Sr2CeZrN4 (P2/m)

This crystal was modelled from SrCeN2 (R-3m) by making a 1 + 1 superlattice of Ce and Zr (11-20) planes.

How was it computed?
HSE06: hybrid DFT (VASP), gave the structure
r2SCAN: meta-GGA DFT (VASP), relaxed for itself
PET-OMat-S+D3(BJ): machine-learned potential, relaxed for itself

Computing times, on virtual CPUs of a shared Intel Xeon server
Method | k-points | One run
HSE06 (VASP) | 4×3×3 | 7.3 min on 16 CPUs
r2SCAN (VASP) | 7×4×4 | 3.7 min on 2 CPUs
SCAN+rVV10 (VASP) | 7×4×4 | 8.5 min on 1 CPU
r2SCAN+rVV10 (VASP) | 7×4×4 | 5.9 min on 1 CPU
Hartree-Fock (VASP) | 4×2×2 | 8 min on 4 CPUs
PET-OMat-S+D3(BJ) | n/a | under 1 s on 1 CPU
One run is the wall time to compute the 8-atom cell from scratch, at fixed geometry with those k-points, plus any analysis of its bands, orbitals and charges, which differs between methods. Semilocal runs correct the energies, forces and stresses of HSE06 (VASP) for a coarse k-mesh, and a single run's time leaves them out.

The HSE06 k-mesh is coarse, which can put its gap about 0.05 eV off.

Where are the atoms?
The crystal is monoclinic (P2/m). Its primitive cell in extended XYZ format, in Å:
8
Lattice="0 0 -3.4889 1.9999 -5.6953 0 -6.2615 -0.0802 0" pbc="T T T"
N -3.896 -1.465 0
N -2.949 -4.19 -1.744
N -0.366 -4.31 0
N -1.313 -1.586 -1.744
Sr 0 0 0
Sr 1 -2.848 -1.744
Zr -2.131 -2.888 0
Ce -3.131 -0.04 -1.744

Sr has 6 N at 2.63 to 2.74 Å; Ce has 6 N at 2.38 to 2.39 Å; Zr has 6 N at 2.27 to 2.33 Å.

What is known of its stability?
At 0 K, PET-OMat-S+D3(BJ) finds it unstable, with imaginary vibration at the zone centre (down to 136i cm⁻¹).

What does the calculation predict?
Property | HSE06 | r2SCAN | PET-OMat-S+D3(BJ)
Band gap (eV) | 1.33 | 0.77 | n/a
Formation energy (eV/atom) | −1.386 | −1.507 | −1.427
Volume per atom (Å³) | 15.62 | 15.84 | 15.60
Bulk modulus (GPa) | n/a | n/a | 138
Harmonic-mean hole mass (m_e) | 0.50 | 0.53 | n/a

Hartree-Fock typically makes a semiconductor's gap 5.9 eV too wide. Hartree-Fock in the program VASP disagrees on the band gap, giving 7.90 eV. LDA in the program VASP disagrees on the band gap, giving 0.28 eV.